Relaxed structures: Co2ZrGe2

Biaxial strain was applied to Co2ZrGe2 in the (110) plane. Positive strain is tensile. Indices refer to the conventional cell of the ordered crystal (I4/mmm). The atoms and the rest of the lattice relaxed, so that the only stress is the imposed one.

Co2ZrGe2 (I4/mmm), relaxed in HSE03 (our DFT code):
{"group": "I4/mmm", "cell": {"a": 3.786, "c": 9.934}, "sites": [["Co", "4d", 0, 0.5, 0.25], ["Ge", "4e", 0, 0, 0.377], ["Zr", "2a", 0, 0, 0]]}

Co2ZrGe2 (I4/mmm), relaxed in HSE06 (our DFT code):
{"group": "I4/mmm", "cell": {"a": 3.784, "c": 9.919}, "sites": [["Co", "4d", 0, 0.5, 0.25], ["Ge", "4e", 0, 0, 0.3769], ["Zr", "2a", 0, 0, 0]]}

Co2ZrGe2 (I4/mmm), relaxed in LDA (CP2K):
{"group": "I4/mmm", "cell": {"a": 3.739, "c": 9.818}, "sites": [["Co", "4d", 0, 0.5, 0.25], ["Ge", "4e", 0, 0, 0.3784], ["Zr", "2a", 0, 0, 0]]}

Co2ZrGe2 (I4/mmm), -1.6% biaxial strain in the (110) plane, relaxed in r2SCAN (our DFT code):
{"group": "Fmmm", "cell": {"a": 5.28, "b": 5.428, "c": 9.822}, "sites": [["Co", "8f", 0.25, 0.25, 0.25], ["Ge", "8i", 0, 0, 0.3778], ["Zr", "4a", 0, 0, 0]]}

Co2ZrGe2 (I4/mmm), -1.6% biaxial strain in the (110) plane, relaxed in PBEsol (our DFT code):
{"group": "Fmmm", "cell": {"a": 5.251, "b": 5.402, "c": 9.795}, "sites": [["Co", "8f", 0.25, 0.25, 0.25], ["Ge", "8i", 0, 0, 0.3783], ["Zr", "4a", 0, 0, 0]]}

Co2ZrGe2 (I4/mmm), -1.6% biaxial strain in the (110) plane, relaxed in r2SCAN+rVV10 (our DFT code):
{"group": "Fmmm", "cell": {"a": 5.265, "b": 5.413, "c": 9.794}, "sites": [["Co", "8f", 0.25, 0.25, 0.25], ["Ge", "8i", 0, 0, 0.3779], ["Zr", "4a", 0, 0, 0]]}

Co2ZrGe2 (I4/mmm), -1.6% biaxial strain in the (110) plane, relaxed in HSE03 (our DFT code):
{"group": "Fmmm", "cell": {"a": 5.267, "b": 5.41, "c": 9.779}, "sites": [["Co", "8f", 0.25, 0.25, 0.25], ["Ge", "8i", 0, 0, 0.377], ["Zr", "4a", 0, 0, 0]]}

Co2ZrGe2 (I4/mmm), -1.6% biaxial strain in the (110) plane, relaxed in HSE06 (our DFT code):
{"group": "Fmmm", "cell": {"a": 5.266, "b": 5.407, "c": 9.76}, "sites": [["Co", "8f", 0.25, 0.25, 0.25], ["Ge", "8i", 0, 0, 0.3769], ["Zr", "4a", 0, 0, 0]]}

Co2ZrGe2 (I4/mmm), -1.6% biaxial strain in the (110) plane, relaxed in LDA (CP2K):
{"group": "Fmmm", "cell": {"a": 5.203, "b": 5.353, "c": 9.661}, "sites": [["Co", "8f", 0.25, 0.25, 0.25], ["Ge", "8i", 0, 0, 0.3783], ["Zr", "4a", 0, 0, 0]]}

Co2ZrGe2 (I4/mmm), -0.8% biaxial strain in the (110) plane, relaxed in r2SCAN (our DFT code):
{"group": "Fmmm", "cell": {"a": 5.323, "b": 5.396, "c": 9.902}, "sites": [["Co", "8f", 0.25, 0.25, 0.25], ["Ge", "8i", 0, 0, 0.3779], ["Zr", "4a", 0, 0, 0]]}

Co2ZrGe2 (I4/mmm), -0.8% biaxial strain in the (110) plane, relaxed in PBEsol (our DFT code):
{"group": "Fmmm", "cell": {"a": 5.293, "b": 5.367, "c": 9.875}, "sites": [["Co", "8f", 0.25, 0.25, 0.25], ["Ge", "8i", 0, 0, 0.3784], ["Zr", "4a", 0, 0, 0]]}

Co2ZrGe2 (I4/mmm), -0.8% biaxial strain in the (110) plane, relaxed in r2SCAN+rVV10 (our DFT code):
{"group": "Fmmm", "cell": {"a": 5.308, "b": 5.38, "c": 9.874}, "sites": [["Co", "8f", 0.25, 0.25, 0.25], ["Ge", "8i", 0, 0, 0.378], ["Zr", "4a", 0, 0, 0]]}

Co2ZrGe2 (I4/mmm), -0.8% biaxial strain in the (110) plane, relaxed in HSE03 (our DFT code):
{"group": "Fmmm", "cell": {"a": 5.31, "b": 5.381, "c": 9.858}, "sites": [["Co", "8f", 0.25, 0.25, 0.25], ["Ge", "8i", 0, 0, 0.377], ["Zr", "4a", 0, 0, 0]]}

Co2ZrGe2 (I4/mmm), -0.8% biaxial strain in the (110) plane, relaxed in LDA (CP2K):
{"group": "Fmmm", "cell": {"a": 5.246, "b": 5.319, "c": 9.739}, "sites": [["Co", "8f", 0.25, 0.25, 0.25], ["Ge", "8i", 0, 0, 0.3784], ["Zr", "4a", 0, 0, 0]]}

Co2ZrGe2 (I4/mmm), +0.8% biaxial strain in the (110) plane, relaxed in r2SCAN (our DFT code):
{"group": "Fmmm", "cell": {"a": 5.338, "b": 5.408, "c": 10.061}, "sites": [["Co", "8f", 0.25, 0.25, 0.25], ["Ge", "8i", 0, 0, 0.3778], ["Zr", "4a", 0, 0, 0]]}

Co2ZrGe2 (I4/mmm), +0.8% biaxial strain in the (110) plane, relaxed in PBEsol (our DFT code):
{"group": "Fmmm", "cell": {"a": 5.307, "b": 5.379, "c": 10.034}, "sites": [["Co", "8f", 0.25, 0.25, 0.25], ["Ge", "8i", 0, 0, 0.3784], ["Zr", "4a", 0, 0, 0]]}

Co2ZrGe2 (I4/mmm), +0.8% biaxial strain in the (110) plane, relaxed in r2SCAN+rVV10 (our DFT code):
{"group": "Fmmm", "cell": {"a": 5.323, "b": 5.393, "c": 10.033}, "sites": [["Co", "8f", 0.25, 0.25, 0.25], ["Ge", "8i", 0, 0, 0.3779], ["Zr", "4a", 0, 0, 0]]}

Co2ZrGe2 (I4/mmm), +0.8% biaxial strain in the (110) plane, relaxed in HSE03 (our DFT code):
{"group": "Fmmm", "cell": {"a": 5.33, "b": 5.396, "c": 10.017}, "sites": [["Co", "8f", 0.25, 0.25, 0.25], ["Ge", "8i", 0, 0, 0.3769], ["Zr", "4a", 0, 0, 0]]}

Co2ZrGe2 (I4/mmm), +0.8% biaxial strain in the (110) plane, relaxed in HSE06 (our DFT code):
{"group": "Fmmm", "cell": {"a": 5.327, "b": 5.395, "c": 9.999}, "sites": [["Co", "8f", 0.25, 0.25, 0.25], ["Ge", "8i", 0, 0, 0.3768], ["Zr", "4a", 0, 0, 0]]}

Co2ZrGe2 (I4/mmm), +0.8% biaxial strain in the (110) plane, relaxed in LDA (CP2K):
{"group": "Fmmm", "cell": {"a": 5.26, "b": 5.33, "c": 9.897}, "sites": [["Co", "8f", 0.25, 0.25, 0.25], ["Ge", "8i", 0, 0, 0.3783], ["Zr", "4a", 0, 0, 0]]}

Co2ZrGe2 (I4/mmm), +1.6% biaxial strain in the (110) plane, relaxed in r2SCAN (our DFT code):
{"group": "Fmmm", "cell": {"a": 5.312, "b": 5.451, "c": 10.141}, "sites": [["Co", "8f", 0.25, 0.25, 0.25], ["Ge", "8i", 0, 0, 0.3777], ["Zr", "4a", 0, 0, 0]]}

Co2ZrGe2 (I4/mmm), +1.6% biaxial strain in the (110) plane, relaxed in PBEsol (our DFT code):
{"group": "Fmmm", "cell": {"a": 5.281, "b": 5.421, "c": 10.114}, "sites": [["Co", "8f", 0.25, 0.25, 0.25], ["Ge", "8i", 0, 0, 0.3783], ["Zr", "4a", 0, 0, 0]]}

Co2ZrGe2 (I4/mmm), +1.6% biaxial strain in the (110) plane, relaxed in r2SCAN+rVV10 (our DFT code):
{"group": "Fmmm", "cell": {"a": 5.297, "b": 5.436, "c": 10.113}, "sites": [["Co", "8f", 0.25, 0.25, 0.25], ["Ge", "8i", 0, 0, 0.3778], ["Zr", "4a", 0, 0, 0]]}

Co2ZrGe2 (I4/mmm), +1.6% biaxial strain in the (110) plane, relaxed in HSE03 (our DFT code):
{"group": "Fmmm", "cell": {"a": 5.307, "b": 5.439, "c": 10.097}, "sites": [["Co", "8f", 0.25, 0.25, 0.25], ["Ge", "8i", 0, 0, 0.3768], ["Zr", "4a", 0, 0, 0]]}

Co2ZrGe2 (I4/mmm), +1.6% biaxial strain in the (110) plane, relaxed in HSE06 (our DFT code):
{"group": "Fmmm", "cell": {"a": 5.304, "b": 5.437, "c": 10.078}, "sites": [["Co", "8f", 0.25, 0.25, 0.25], ["Ge", "8i", 0, 0, 0.3767], ["Zr", "4a", 0, 0, 0]]}

Co2ZrGe2 (I4/mmm), +1.6% biaxial strain in the (110) plane, relaxed in LDA (CP2K):
{"group": "Fmmm", "cell": {"a": 5.234, "b": 5.372, "c": 9.975}, "sites": [["Co", "8f", 0.25, 0.25, 0.25], ["Ge", "8i", 0, 0, 0.3782], ["Zr", "4a", 0, 0, 0]]}

Co2ZrGe2 (I4/mmm), +1.6% biaxial strain in the (110) plane, other dimensions held, relaxed in r2SCAN (our DFT code):
{"group": "Fmmm", "cell": {"a": 5.366, "b": 5.451, "c": 10.141}, "sites": [["Co", "8f", 0.25, 0.25, 0.25], ["Ge", "8i", 0, 0, 0.3774], ["Zr", "4a", 0, 0, 0]]}

Co2ZrGe2 (I4/mmm), +1.6% biaxial strain in the (110) plane, other dimensions held, relaxed in PBEsol (our DFT code):
{"group": "Fmmm", "cell": {"a": 5.336, "b": 5.421, "c": 10.114}, "sites": [["Co", "8f", 0.25, 0.25, 0.25], ["Ge", "8i", 0, 0, 0.378], ["Zr", "4a", 0, 0, 0]]}

Co2ZrGe2 (I4/mmm), +1.6% biaxial strain in the (110) plane, other dimensions held, relaxed in r2SCAN+rVV10 (our DFT code):
{"group": "Fmmm", "cell": {"a": 5.35, "b": 5.436, "c": 10.113}, "sites": [["Co", "8f", 0.25, 0.25, 0.25], ["Ge", "8i", 0, 0, 0.3775], ["Zr", "4a", 0, 0, 0]]}

Co2ZrGe2 (I4/mmm), +1.6% biaxial strain in the (110) plane, other dimensions held, relaxed in HSE03 (our DFT code):
{"group": "Fmmm", "cell": {"a": 5.353, "b": 5.439, "c": 10.097}, "sites": [["Co", "8f", 0.25, 0.25, 0.25], ["Ge", "8i", 0, 0, 0.3765], ["Zr", "4a", 0, 0, 0]]}

Co2ZrGe2 (I4/mmm), +1.6% biaxial strain in the (110) plane, other dimensions held, relaxed in HSE06 (our DFT code):
{"group": "Fmmm", "cell": {"a": 5.352, "b": 5.437, "c": 10.078}, "sites": [["Co", "8f", 0.25, 0.25, 0.25], ["Ge", "8i", 0, 0, 0.3764], ["Zr", "4a", 0, 0, 0]]}

Co2ZrGe2 (I4/mmm), +1.6% biaxial strain in the (110) plane, other dimensions held, relaxed in LDA (CP2K):
{"group": "Fmmm", "cell": {"a": 5.288, "b": 5.372, "c": 9.975}, "sites": [["Co", "8f", 0.25, 0.25, 0.25], ["Ge", "8i", 0, 0, 0.3778], ["Zr", "4a", 0, 0, 0]]}
